Relaxed structures: WMoTe4

Biaxial strain was applied to WMoTe4 in the (0001) plane. Positive strain is tensile. The atoms and the rest of the lattice relaxed, so that the only stress is the imposed one.

WMoTe4 (P-6m2), +3% biaxial strain in the (0001) plane, relaxed in rev-vdW-DF2 (VASP):
{"group": "P-6m2", "cell": {"a": 3.641, "c": 13.882}, "sites": [["Mo", "1a", 0, 0, 0], ["Te", "2g", 0, 0, 0.3716], ["Te", "2h", "1/3", "2/3", 0.1281], ["W", "1d", "1/3", "2/3", 0.5]]}

WMoTe4 (P-6m2), +4.5% biaxial strain in the (0001) plane, relaxed in rev-vdW-DF2 (VASP):
{"group": "P-6m2", "cell": {"a": 3.694, "c": 13.779}, "sites": [["Mo", "1a", 0, 0, 0], ["Te", "2g", 0, 0, 0.372], ["Te", "2h", "1/3", "2/3", 0.1277], ["W", "1d", "1/3", "2/3", 0.5]]}

WMoTe4 (P-6m2), +4.5% biaxial strain in the (0001) plane, other dimensions held, relaxed in rev-vdW-DF2 (VASP):
{"group": "P-6m2", "cell": {"a": 3.694, "c": 14.09}, "sites": [["Mo", "1a", 0, 0, 0], ["Te", "2g", 0, 0, 0.3746], ["Te", "2h", "1/3", "2/3", 0.1252], ["W", "1d", "1/3", "2/3", 0.5]]}
